Relaxed structures: Cu2CdSnSe4

The amount of P in Cu2CdSnSe4 was varied, by putting it in place of one Cu atom in cells of 32 and 16 atoms. In each cell the atoms and the lattice relaxed.

P substituting for Cu in Cu2CdSnSe4 (I-42m), 12.5% P, relaxed in r2SCAN:
32
Lattice="-5.8243 5.8362 0.1745 -5.8336 -5.8452 -0.0732 -5.9292 0.2416 11.8208" pbc="T T T"
Sn -8.746 -2.884 0.027
Cd -5.895 -0.043 0.106
Se -7.075 3.953 1.527
Se -7.433 -1.44 1.735
Se -10.196 1.366 1.701
Se -4.415 1.521 1.736
P -2.671 -0.199 2.563
Cu -5.804 -2.937 2.67
Cu -8.748 0.057 3.173
Cu -5.784 2.838 3.321
Se -4.138 -1.376 3.673
Se -7.158 -3.867 4.447
Se -10.365 -1.273 4.39
Se -7.196 1.314 4.491
Cd -8.656 2.996 5.882
Sn -11.732 0.25 6.021
Cd -8.829 -2.649 6.159
Sn -5.618 -0.195 6.161
Se -13.278 -1.175 7.537
Se -10.465 -4.098 7.624
Se -10.322 1.722 7.624
Se -7.493 -1.103 7.805
Cu -11.862 -2.599 8.896
Cu -14.753 0.238 8.868
Cu -11.823 3.119 8.927
Cu -8.955 0.338 9.029
Se -10.358 -1.222 10.238
Se -13.261 1.614 10.213
Se -10.272 4.509 10.218
Se -7.462 1.77 10.275
Sn -14.745 2.981 11.809
Cd -11.703 6.021 11.841

P substituting for Cu in Cu2CdSnSe4 (I-42m), 12.5% P, relaxed in PBEsol:
32
Lattice="-5.7801 5.7882 0.1685 -5.7831 -5.7912 -0.0605 -5.889 0.2263 11.701" pbc="T T T"
Sn -8.676 -2.854 0.036
Cd -5.846 -0.032 0.108
Se -6.985 3.905 1.542
Se -7.355 -1.409 1.749
Se -10.125 1.359 1.721
Se -4.4 1.511 1.75
P -2.62 -0.16 2.51
Cu -5.737 -2.883 2.675
Cu -8.671 0.063 3.128
Cu -5.735 2.81 3.328
Se -4.111 -1.327 3.661
Se -7.137 -3.871 4.349
Se -10.249 -1.271 4.335
Se -7.148 1.299 4.454
Cd -8.616 2.993 5.796
Sn -11.647 0.229 5.965
Cd -8.749 -2.655 6.084
Sn -5.571 -0.236 6.096
Se -13.187 -1.195 7.496
Se -10.379 -4.071 7.555
Se -10.247 1.728 7.554
Se -7.46 -1.11 7.738
Cu -11.769 -2.595 8.824
Cu -14.641 0.224 8.779
Cu -11.746 3.088 8.84
Cu -8.904 0.338 8.935
Se -10.295 -1.205 10.113
Se -13.151 1.58 10.087
Se -10.214 4.474 10.087
Se -7.394 1.721 10.151
Sn -14.633 2.951 11.693
Cd -11.619 5.951 11.739

P substituting for Cu in Cu2CdSnSe4 (I-42m), 25% P, relaxed in r2SCAN:
16
Lattice="-3.0631 -2.6247 6.0403 2.7576 3.239 6.1728 -5.7042 5.7457 0.4592" pbc="T T T"
Sn -2.498 2.567 0.475
Cu -3.001 6.029 3.605
Cu -5.921 2.91 3.67
Se -1.39 2.234 4.786
Se -4.628 4.658 4.784
Sn -0.24 0.352 6.053
Cd -8.531 3.017 6.347
Cd -3.117 3.275 6.529
Se -1.766 -1.014 7.675
Se -4.832 2.019 8.061
Se -4.304 7.348 8.063
Se -1.725 4.776 8.333
Cu -3.193 0.508 8.865
P -0.169 3.253 9.198
Se -1.533 1.838 10.15
Se -4.473 4.55 11.041

P substituting for Cu in Cu2CdSnSe4 (I-42m), 25% P, relaxed in PBEsol:
16
Lattice="-3.0057 -2.5973 5.9695 2.6793 3.2695 6.1148 -5.5598 5.7376 0.4954" pbc="T T T"
Sn -2.311 2.586 0.535
Cu -5.772 2.918 3.639
Cu -2.912 6.07 3.642
Se -1.493 2.183 4.646
Se -4.505 4.654 4.729
Sn -0.293 0.334 5.957
Cd -2.988 3.346 6.499
Se -1.785 -1.013 7.628
Se -4.727 2.135 8.01
Se -4.261 7.384 8.02
Se -1.654 4.84 8.277
Cu -3.181 0.529 8.768
P -0.116 3.262 9.126
Se -1.568 1.88 10.066
Se -4.357 4.606 10.975
Cd -5.67 6.3 12.421
